Relaxed structures: MgZrIrIn

Films of MgZrIrIn with (110) faces were cut to different thicknesses. Each has the bulk's composition, and bare surfaces. The in-plane lattice was held at the bulk's, and all atoms relaxed.

The (110) surface of MgZrIrIn (F-43m), 4.6 Å film, relaxed in r2SCAN:
8
Lattice="6.5969 0 0 0 4.6647 0 0 0 15.3155" pbc="T T F"
Mg 3.708 2.332 5.452
In 1.499 0 6.211
Ir 6.267 2.332 6.519
Zr 5.019 0 7.128
Zr 1.72 2.332 8.187
Ir 2.968 0 8.796
In 4.797 2.332 9.104
Mg 0.41 0 9.864

The (110) surface of MgZrIrIn (F-43m), 4.6 Å film, relaxed in PBEsol:
8
Lattice="6.5577 0 0 0 4.637 0 0 0 15.3155" pbc="T T F"
Mg 3.667 2.318 5.503
In 1.479 0 6.237
Ir 6.25 2.318 6.527
Zr 4.998 0 7.124
Zr 1.72 2.318 8.191
Ir 2.971 0 8.788
In 4.758 2.318 9.079
Mg 0.388 0 9.812

The (110) surface of MgZrIrIn (F-43m), 6.9 Å film, relaxed in r2SCAN:
12
Lattice="6.5969 0 0 0 4.6647 0 0 0 17.631" pbc="T T F"
Mg 2.98 2.332 5.662
In 1.577 0 6.309
Zr 4.949 0 6.626
Ir 0.133 2.332 6.782
Mg 0.192 0 8.815
Ir 3.445 0 8.815
Zr 1.85 2.332 8.815
In 4.922 2.332 8.815
Ir 0.133 2.332 10.849
Zr 4.949 0 11.005
In 1.577 0 11.322
Mg 2.98 2.332 11.969

The (110) surface of MgZrIrIn (F-43m), 6.9 Å film, relaxed in PBEsol:
12
Lattice="6.5577 0 0 0 4.637 0 0 0 17.631" pbc="T T F"
Mg 3.007 2.318 5.719
In 1.572 0 6.33
Zr 4.924 0 6.645
Ir 0.112 2.318 6.792
Mg 0.189 0 8.815
Ir 3.397 0 8.815
Zr 1.824 2.318 8.815
In 4.871 2.318 8.815
Ir 0.112 2.318 10.839
Zr 4.924 0 10.986
In 1.572 0 11.301
Mg 3.007 2.318 11.912

The (110) surface of MgZrIrIn (F-43m), 9.3 Å film, relaxed in r2SCAN:
16
Lattice="6.5969 0 0 0 4.6647 0 0 0 19.9465" pbc="T T F"
Mg 2.873 2.332 5.469
In 1.592 0 6.355
Zr 4.852 0 6.628
Ir 0.068 2.332 6.734
Zr 1.87 2.332 8.636
Mg 0.098 0 8.829
In 4.972 2.332 8.808
Ir 3.466 0 8.889
In 1.673 0 11.139
Ir 0.168 2.332 11.058
Mg 3.397 2.332 11.118
Zr 5.168 0 11.311
Ir 3.366 0 13.213
Zr 1.554 2.332 13.319
In 4.891 2.332 13.592
Mg 6.171 0 14.478

The (110) surface of MgZrIrIn (F-43m), 9.3 Å film, relaxed in PBEsol:
16
Lattice="6.5577 0 0 0 4.637 0 0 0 19.9465" pbc="T T F"
Mg 2.937 2.318 5.55
In 1.584 0 6.379
Zr 4.838 0 6.655
Ir 0.042 2.318 6.744
Zr 1.841 2.318 8.648
Mg 0.093 0 8.844
In 4.923 2.318 8.805
Ir 3.415 0 8.902
Ir 0.136 2.318 11.045
In 1.644 0 11.142
Mg 3.372 2.318 11.103
Zr 5.12 0 11.299
Ir 3.321 0 13.203
Zr 1.559 2.318 13.291
In 4.863 2.318 13.567
Mg 6.216 0 14.397
